Crystal record: CdSnCl6 (R-3)

This crystal was modelled from CdRhF6 (R-3) by replacing F by Cl, then replacing Rh by Sn.

Method
VASP relaxed the cell in r2SCAN, with PBE PAW potentials (Cl, Cd, Sn_d), a 450 eV cutoff, Gaussian smearing of 0.1 eV. That geometry also served for the hybrid HSE06 (VASP) and LDA+SOC (GPAW). A copy was also relaxed with PBEsol (VASP).

Computing times, on virtual CPUs of a shared Intel Xeon server
Method | k-points | One run
r2SCAN (VASP) | 7×7×7 | not given
PBEsol (VASP) | 7×7×7 | not given
LDA+SOC (GPAW) | 7×7×7 | 8.4 min on 4 CPUs
MS0 (VASP) | 7×7×7 | not given
HSE06 (VASP) | 6×6×6 | not given
HSE06+BSE (VASP) | 5×5×5 | not given
One run is the wall time to compute the 8-atom cell from scratch, at fixed geometry with those k-points, plus any analysis of its bands, orbitals and charges, which differs between methods. HSE06 (VASP) takes its exact exchange from every second k-point along each axis. The time of a method with +BSE in its name includes its semilocal bands and screening, but not the run whose gap it borrows.

Optical values are for the mean permittivity over polarisations, from direct transitions, broadened by 0.1 eV or more, and lack excitons, local fields and phonons. They have a k-mesh of their own (10×10×10), which can leave them a few per cent off. For HSE06 they come from the transitions of r2SCAN, all moved by the difference between the direct gaps, which can jump by a few tenths of an eV where that gap changes its k-point or its bands. The onset of absorption is not the band gap. In tests on known crystals, it was typically 23% too low in PBEsol and 8% too low in r2SCAN, but 9% too high with the hybrid HSE06. In tests on transparent crystals, the index at 589 nm was typically 11% too high in PBEsol and 6% too high in r2SCAN, and 3 or 4% off with the hybrid HSE06. In tests on known crystals, the index and extinction at 193 nm were typically 0.1 off, and at times 0.6. A method whose gap is too narrow can find absorption in a crystal that is really transparent at that wavelength.

Structure
data_CdSnCl6
_symmetry_space_group_name_H-M 'R-3'
_symmetry_Int_Tables_number 148
_cell_length_a 6.313
_cell_length_b 6.313
_cell_length_c 17.371
_cell_angle_alpha 90
_cell_angle_beta 90
_cell_angle_gamma 120
loop_
_atom_site_label
_atom_site_fract_x
_atom_site_fract_y
_atom_site_fract_z
Cl1 0.009 0.3517 0.086
Sn1 0 0 0.5
Cd1 0 0 0

Cd has 6 Cl at 2.65 Å; Sn has 6 Cl at 2.46 Å.

Properties
Property | r2SCAN | HSE06 | PBEsol | LDA+SOC
Band gap (eV) | 2.49 | 3.28 | 1.95 | 1.76
Formation energy (eV/atom) | −1.158 | n/a | −0.987 | n/a
Volume per atom (Å³) | 24.98 | n/a | 24.47 | n/a
Onset of strong absorption (10 per μm), in eV | 3.31 | 3.98 | 2.76 | n/a
Reflectance at 589 nm (%) | 12.5 | 10.8 | 17.1 | n/a
Refractive index at 589 nm | 2.09 | 1.98 | 2.40 | n/a
Extinction coefficient at 193 nm | 0.85 | 0.40 | 0.91 | n/a
Bulk modulus (GPa) | n/a | n/a | 26 | n/a

In r2SCAN the gap is nearly direct; the valence edge is mainly Cl p; the conduction edge is mainly Cl p and Sn s. Excitons were added by the Bethe-Salpeter equation (HSE06+BSE, in VASP), on r2SCAN bands moved rigidly to the gap of HSE06. In tests, such excitons' binding energies lay 10 to 90% above those of published calculations. The ions are held still. In a polar crystal their screening weakens the real binding, at times severalfold if it is well under 1 eV. The equation's k-mesh and limited bands can put its refractive index 5% off, or 10% near the absorption edge. HSE06's gap is often 1 to 3 eV too narrow in a wide-gap crystal, and about 1 eV in a thin film, which puts the excitons too low by as much, and an index up to 15% too high. In HSE06+BSE, the lowest direct exciton's binding energy is 0.69 eV, the lowest bright exciton's energy is 2.73 eV and the mean refractive index at 589 nm is 2.16. The binding energy counts from the smallest direct gap, and that exciton is dark or weak.

Stability
At 0 K, PBEsol finds no imaginary vibration at the zone centre.